Relaxed structures: BiSb3Se3Te3

In BiSb3Se3Te3, one Te atom in 9 (site 3 of 3) was replaced by P or S. All runs used one cell of 30 atoms, in which the atoms and the lattice relaxed.

P substituting for Te (site 3 of 3) in BiSb3Se3Te3 (Cm), 1 in 9, spin-polarized, relaxed in r2SCAN+D3(BJ) (VASP):
30
Lattice="6.2153 3.5884 0.0056 6.2181 -3.5933 0.0028 -2.0839 -1.2031 -19.9562" pbc="T T T"
Se -2.056 -1.187 -19.927
Se 2.03 -1.188 -19.926
Se 6.205 -1.241 -19.923
Sb -0.012 -0.007 -18.193
Sb 4.13 -0.011 -18.109
Sb 8.274 -0.011 -18.107
Te 4.121 -2.399 -16.38
Te 2.071 1.196 -16.375
Te 6.201 1.175 -16.377
Se 2.066 -1.198 -13.483
Se 6.213 -1.205 -13.48
Se 4.143 2.392 -13.486
Bi -0.008 -0.005 -11.916
Bi 4.142 -0.005 -11.918
Bi 8.284 -0.003 -11.915
Se 4.137 -2.396 -10.014
Se 2.07 1.195 -9.998
Se 6.212 1.188 -10.011
Sb 2.07 -1.203 -8.174
Sb 6.212 -1.199 -8.172
Sb 4.143 2.392 -8.176
Te 0.008 0.005 -6.422
Te 4.125 0.004 -6.421
Te 8.284 -0.023 -6.418
Te 4.144 -2.392 -3.524
Te 6.219 1.192 -3.521
P 2.066 1.193 -3.25
Sb 6.371 -1.293 -1.85
Sb 2.068 -1.017 -1.853
Sb 3.983 2.3 -1.847

P substituting for Te (site 3 of 3) in BiSb3Se3Te3 (Cm), 1 in 9, spin-polarized, relaxed in PBE+D3(BJ) (VASP):
30
Lattice="6.2109 3.5859 0.011 6.2085 -3.5817 0.0055 -2.0958 -1.21 -19.3431" pbc="T T T"
Se -2.089 -1.206 -19.321
Se 2.035 -1.206 -19.323
Se 6.181 -1.217 -19.318
Sb -0.031 -0.018 -17.578
Sb 4.107 -0.016 -17.522
Sb 8.248 -0.017 -17.517
Te 4.105 -2.409 -15.769
Te 2.037 1.176 -15.757
Te 6.175 1.178 -15.764
Se 2.062 -1.196 -13.188
Se 6.204 -1.198 -13.183
Se 4.139 2.39 -13.192
Bi -0.011 -0.007 -11.59
Bi 4.132 -0.004 -11.589
Bi 8.271 -0.002 -11.583
Se 4.122 -2.391 -9.697
Se 2.062 1.191 -9.675
Se 6.199 1.183 -9.692
Sb 2.062 -1.212 -7.863
Sb 6.19 -1.19 -7.857
Sb 4.14 2.39 -7.865
Te 0.007 0.004 -6.093
Te 4.097 0.009 -6.087
Te 8.265 -0.038 -6.082
Te 4.14 -2.384 -3.518
Te 6.214 1.196 -3.512
P 2.077 1.199 -3.285
Sb 6.373 -1.285 -1.842
Sb 2.071 -1.006 -1.848
Sb 3.98 2.298 -1.836

S substituting for Te (site 3 of 3) in BiSb3Se3Te3 (Cm), 1 in 9, relaxed in r2SCAN+D3(BJ) (VASP):
30
Lattice="6.2453 3.6057 -0.0038 6.2401 -3.5968 -0.0019 -2.0729 -1.1968 -19.9571" pbc="T T T"
Sb 4.172 0.009 -18.156
Sb 8.334 0.011 -18.158
Sb 0.009 0.005 -18.119
Te 4.178 -2.399 -16.399
Te 2.081 1.202 -16.393
Te 6.252 1.221 -16.401
Se 2.086 -1.199 -13.48
Se 6.244 -1.191 -13.482
Se 4.171 2.408 -13.492
Bi -0.003 -0.002 -11.93
Bi 4.171 0.003 -11.93
Bi 8.328 0.014 -11.932
Se 4.163 -2.393 -10.039
Se 2.087 1.205 -10.014
Se 6.249 1.205 -10.041
Sb 2.088 -1.194 -8.206
Sb 6.25 -1.192 -8.208
Sb 4.169 2.407 -8.211
Te 0.022 0.013 -6.459
Te 4.149 0.016 -6.46
Te 8.329 -0.011 -6.462
Te 4.158 -2.399 -3.52
Te 6.242 1.204 -3.522
S 2.083 1.203 -3.112
Sb 6.308 -1.237 -1.787
Sb 2.078 -1.121 -1.785
Sb 4.088 2.36 -1.784
Se 4.203 -0.023 -0.006
Se 8.322 0.054 -0.008
Se 6.206 3.583 -0.004

S substituting for Te (site 3 of 3) in BiSb3Se3Te3 (Cm), 1 in 9, relaxed in PBE+D3(BJ) (VASP):
30
Lattice="6.2358 3.6002 0.0005 6.2346 -3.5982 0.0002 -2.0797 -1.2007 -19.3214" pbc="T T T"
Sb 0 0 -17.505
Sb 4.158 0.001 -17.522
Sb 8.315 0.002 -17.521
Te 4.162 -2.404 -15.759
Te 2.072 1.196 -15.752
Te 6.234 1.209 -15.759
Se 2.076 -1.199 -13.172
Se 6.234 -1.201 -13.172
Se 4.159 2.401 -13.188
Bi -0.006 -0.004 -11.592
Bi 4.158 0 -11.594
Bi 8.314 0.003 -11.594
Se 4.152 -2.394 -9.715
Se 2.08 1.201 -9.699
Se 6.237 1.195 -9.715
Sb 2.082 -1.205 -7.894
Sb 6.232 -1.193 -7.894
Sb 4.166 2.405 -7.9
Te 0.023 0.013 -6.136
Te 4.134 0.015 -6.135
Te 8.315 -0.026 -6.135
Te 4.153 -2.401 -3.513
Te 6.232 1.198 -3.513
S 2.08 1.201 -3.127
Sb 6.305 -1.243 -1.771
Sb 2.075 -1.116 -1.772
Sb 4.078 2.354 -1.765
Se 4.196 -0.024 -0.007
Se 8.311 0.048 -0.006
Se 6.199 3.579 -0.002
